Sc6Ir3RhCu2 (Cm)

This crystal was built from Sc3Ir2Cu (Cmmm) by replacing 25% of the Ir by Rh in an ordered pattern.

How was it computed?
r2SCAN: meta-GGA DFT (VASP), gave the structure
PBEsol: plane-wave DFT (Quantum ESPRESSO), relaxed for itself
SevenNet-0: machine-learned potential, relaxed for itself
SOGGA: plane-wave DFT (VASP), at the r2SCAN geometry

Computing times, on virtual CPUs of a shared Intel Xeon server
Method | k-points | One run
r2SCAN (VASP) | 7×7×5 | not given
PBEsol (Quantum ESPRESSO) | 7×7×5 | 7.2 min on 16 CPUs
SOGGA (VASP) | 7×7×5 | not given
SevenNet-0 | n/a | under 1 s on 1 CPU
One run is the wall time to compute the 12-atom cell from scratch, at fixed geometry with those k-points, plus any analysis of its bands, orbitals and charges, which differs between methods.

SOGGA is a GGA for solids, which keeps the gradient expansion to second order. The density of states is a broadened average over interpolated bands, and can be 20% or more from the value at the Fermi level itself.

What does the calculation predict?
Property | Method and value
Formation energy (eV/atom) | r2SCAN gives −0.862, PBEsol gives −0.776, SevenNet-0 gives −0.829
Volume per atom (Å³) | r2SCAN gives 16.79, PBEsol gives 16.30, SevenNet-0 gives 17.12
Bulk modulus (GPa) | SevenNet-0 gives 124
Density of states within 0.4 eV of E_F (states/eV per atom) | r2SCAN gives 0.50, PBEsol gives 0.54, SOGGA gives 0.55

It has no band gap in r2SCAN.

What is known of its stability?
At 0 K, SevenNet-0 finds no imaginary vibration in a supercell of 48 atoms. Its r2SCAN energy of mixing from Sc3Ir2Cu and Sc3Rh2Cu in the Cmmm structure is −3 meV/atom.

Where are the atoms?
Monoclinic, Cm (No. 8), with a = 9.197 Å, b = 6.346 Å, c = 7.280 Å, β = 108.5°
Sc 4b (0.250, 0.249, 0.999), 4b (0.416, 0.250, 0.664), 4b (0.084, 0.250, 0.337)
Cu 2a (0, 0, 0.000), 2a (0.500, 0, 0.001)
Rh 2a (0.833, 0, 0.333)
Ir 2a (0.333, 0, 0.330), 2a (0.167, 0, 0.669), 2a (0.667, 0, 0.668)